Computed properties of SbTaO4 (Cmc21)

This crystal was derived from BiNbO4 (Cmc21) by replacing Nb by Ta, then replacing Bi by Sb.

How was it computed?
The geometry is from r2SCAN (our DFT code, 500 eV cutoff) under symmetry constraints. Single-point runs followed with the hybrid HSE06 (our DFT code).

Computing times, on virtual CPUs of a shared AMD EPYC server
Method | k-points | One run
r2SCAN (our DFT code) | 6×5×6 | 83 s on 1 CPU
r2SCAN+D3(BJ)-ATM (our DFT code) | 6×5×6 | 40 s on 1 CPU
MVS (VASP) | 6×5×6 | not given
HISS (our DFT code) | 4×3×4 | 98 s on 1 CPU
HSE06 (our DFT code) | 4×3×4 | 90 s on 1 CPU
One run is the wall time to compute the 12-atom cell from scratch, at fixed geometry with those k-points, plus any analysis of its bands, orbitals and charges, which differs between methods.

A machine-learned potential finds that this structure, once disturbed, distorts and gains at least 10 meV per atom. Spin-orbit coupling is left out of the properties listed below, though the crystal holds Sb. A static permittivity above about 25 can be sensitive to the pseudopotential for Ta. Programs then differ by 10 to 40%, and two that agree can share an error.

Where are the atoms?
data_SbTaO4
_symmetry_space_group_name_H-M 'Cmc21'
_symmetry_Int_Tables_number 36
_cell_length_a 3.924
_cell_length_b 14.71
_cell_length_c 5.75
_cell_angle_alpha 90
_cell_angle_beta 90
_cell_angle_gamma 90
loop_
_atom_site_label
_atom_site_fract_x
_atom_site_fract_y
_atom_site_fract_z
O1 0 0.1016 0.3887
O2 0 0.6743 0.178
O3 0 0.3002 0.1491
O4 0 0.4866 0.224
Ta1 0 0.5899 0.4656
Sb1 0 0.1721 0.042

What does the calculation predict?
Property | Method and value
Band gap (eV) | r2SCAN gives 3.07, HSE06 gives 3.91
Formation energy (eV/atom) | r2SCAN gives −2.364
Volume per atom (Å³) | r2SCAN gives 13.83
Mean static permittivity | r2SCAN gives 28.7

In r2SCAN the gap is indirect; the valence edge is mainly O p; the conduction edge is mainly Ta d. PBEsol in our DFT code disagrees on the mean static permittivity, giving 35.9. Local-orbital vdW-DF in the program SIESTA has no result, as its relaxation didn't settle in 14 steps.

What is known of its stability?
At 0 K, r2SCAN finds no imaginary vibration at the zone centre, though the machine-learned potential SevenNet-0+D3(BJ) finds a vibration that is very soft or unstable.